Relaxed structures: Sc2Au2Zn3

One point defect at a time was put into Sc2Au2Zn3: Sc vacancy; Sc-on-Zn antisite (6-fold site); Zn interstitial. The perfect cell has 28 atoms. Its lattice was held, and the atoms relaxed.

A neutral Sc vacancy in Sc2Au2Zn3 (C2/m), 28-atom cell, relaxed in r2SCAN:
27
Lattice="-2.2009 4.3392 5.9757 -2.2009 -4.3392 5.9757 9.4721 0 -0.0051" pbc="T T T"
Au 5.615 0 1.284
Zn 0.205 0 2.559
Zn 2.426 -2.046 3.346
Zn 7.242 0 3.35
Zn 2.426 2.046 3.346
Sc -0.29 -2.159 4.545
Sc -0.29 2.159 4.545
Sc 4.458 0 4.579
Au 6.293 -2.177 4.712
Au 6.293 2.177 4.712
Au 1.538 0 4.83
Zn -2.053 0 5.896
Zn 2.513 -2.206 5.99
Zn 2.513 2.206 5.99
Au -1.293 -2.154 7.234
Au 3.504 0 7.242
Au -1.293 2.154 7.234
Sc 5.337 -2.179 7.366
Sc 5.337 2.179 7.366
Sc 0.617 0 7.471
Zn 2.571 -2.142 8.562
Zn -2.13 0 8.567
Zn 2.571 2.142 8.562
Zn 5.02 0 9.371
Sc 2.207 0 10.552
Au -0.625 0 10.684
Zn -4.232 0 11.923

A neutral Sc vacancy in Sc2Au2Zn3 (C2/m), 28-atom cell, relaxed in PBEsol:
27
Lattice="-2.1681 4.3228 5.9518 -2.1681 -4.3228 5.9518 9.3448 0 0" pbc="T T T"
Au 5.509 0 1.29
Zn 0.216 0 2.544
Zn 2.393 -2.061 3.347
Zn 7.142 0 3.34
Zn 2.393 2.061 3.347
Sc -0.287 -2.142 4.514
Sc 4.401 0 4.541
Sc -0.287 2.142 4.514
Au 6.215 -2.17 4.705
Au 6.215 2.17 4.705
Au 1.524 0 4.812
Zn -2.054 0 5.885
Zn 2.485 -2.193 5.969
Zn 2.485 2.193 5.969
Au -1.256 -2.146 7.195
Au 3.47 0 7.193
Au -1.256 2.146 7.195
Sc 5.274 -2.182 7.344
Sc 5.274 2.182 7.344
Sc 0.62 0 7.446
Zn 2.555 -2.119 8.533
Zn -2.091 0 8.533
Zn 2.555 2.119 8.533
Zn 4.941 0 9.332
Sc 2.173 0 10.519
Au -0.636 0 10.676
Zn -4.158 0 11.87

A neutral Sc-on-Zn antisite (6-fold site) in Sc2Au2Zn3 (C2/m), 28-atom cell, relaxed in r2SCAN:
{"group": "C2/m", "cell": {"a": 12.736, "b": 8.678, "c": 9.472, "beta": 110.25}, "sites": [["Au", "4i", 0.1018, 0.5, 0.6442], ["Au", "4i", 0.104, 0, 0.6566], ["Au", "8j", 0.1106, 0.2522, 0.1521], ["Sc", "2a", 0, 0, 0], ["Sc", "4i", 0.1189, 0.5, 0.353], ["Sc", "4i", 0.1229, 0, 0.3612], ["Sc", "8j", 0.1192, 0.2556, 0.851], ["Zn", "2b", 0, 0.5, 0], ["Zn", "4h", 0, 0.2472, 0.5], ["Zn", "4i", 0.2177, 0.5, 0.1037], ["Zn", "4i", 0.2243, 0, 0.1177], ["Zn", "8j", 0.2127, 0.2486, 0.6029]]}

A neutral Sc-on-Zn antisite (6-fold site) in Sc2Au2Zn3 (C2/m), 28-atom cell, relaxed in PBEsol:
{"group": "C2/m", "cell": {"a": 12.669, "b": 8.646, "c": 9.345, "beta": 110.02}, "sites": [["Au", "4i", 0.1011, 0.5, 0.6439], ["Au", "4i", 0.1037, 0, 0.6572], ["Au", "8j", 0.11, 0.252, 0.1522], ["Sc", "2a", 0, 0, 0], ["Sc", "4i", 0.1195, 0.5, 0.3533], ["Sc", "4i", 0.1232, 0, 0.362], ["Sc", "8j", 0.1194, 0.2561, 0.8515], ["Zn", "2b", 0, 0.5, 0], ["Zn", "4h", 0, 0.2467, 0.5], ["Zn", "4i", 0.2176, 0.5, 0.1037], ["Zn", "4i", 0.2237, 0, 0.1188], ["Zn", "8j", 0.2125, 0.2487, 0.6035]]}

A neutral Zn interstitial in Sc2Au2Zn3 (C2/m), 28-atom cell, relaxed in r2SCAN:
{"group": "C2/m", "cell": {"a": 12.736, "b": 8.678, "c": 9.472, "beta": 110.25}, "sites": [["Au", "4i", 0.1034, 0.5, 0.1564], ["Au", "4i", 0.1079, 0, 0.1409], ["Au", "8j", 0.1033, 0.2511, 0.6472], ["Sc", "4i", 0.1153, 0, 0.8446], ["Sc", "4i", 0.1362, 0.5, 0.8785], ["Sc", "8j", 0.1247, 0.2294, 0.3512], ["Zn", "2c", 0, 0, 0.5], ["Zn", "4g", 0, 0.2519, 0], ["Zn", "4i", 0.0275, 0.5, 0.3901], ["Zn", "4i", 0.21, 0.5, 0.6104], ["Zn", "4i", 0.2164, 0, 0.6025], ["Zn", "8j", 0.2168, 0.2542, 0.1077]]}

A neutral Zn interstitial in Sc2Au2Zn3 (C2/m), 28-atom cell, relaxed in PBEsol:
{"group": "C2/m", "cell": {"a": 12.669, "b": 8.646, "c": 9.345, "beta": 110.02}, "sites": [["Au", "4i", 0.1027, 0.5, 0.1557], ["Au", "4i", 0.1077, 0, 0.1402], ["Au", "8j", 0.1026, 0.2519, 0.6468], ["Sc", "4i", 0.115, 0, 0.8443], ["Sc", "4i", 0.1369, 0.5, 0.878], ["Sc", "8j", 0.125, 0.2291, 0.3519], ["Zn", "2c", 0, 0, 0.5], ["Zn", "4g", 0, 0.2521, 0], ["Zn", "4i", 0.0287, 0.5, 0.3899], ["Zn", "4i", 0.211, 0.5, 0.6114], ["Zn", "4i", 0.2164, 0, 0.6037], ["Zn", "8j", 0.2168, 0.255, 0.1084]]}
